Relaxed structures: Hg3B2Ge3C2

In Hg3B2Ge3C2, every Hg atom was replaced by Zn or Cd. Each began in the structure of Hg3B2Ge3C2, and the atoms and the lattice relaxed within its symmetry.

Zn3B2Ge3C2 (P-6m2), held on the lattice of Hg3B2Ge3C2, relaxed in PBE (GPAW):
{"group": "P-6m2", "cell": {"a": 3.59, "c": 15.979}, "sites": [["B", "2g", 0, 0, 0.181], ["C", "1c", "1/3", "2/3", 0], ["C", "1f", "2/3", "1/3", 0.5], ["Ge", "1b", 0, 0, 0.5], ["Ge", "2h", "1/3", "2/3", 0.1291], ["Zn", "1a", 0, 0, 0], ["Zn", "2i", "2/3", "1/3", 0.2448]]}
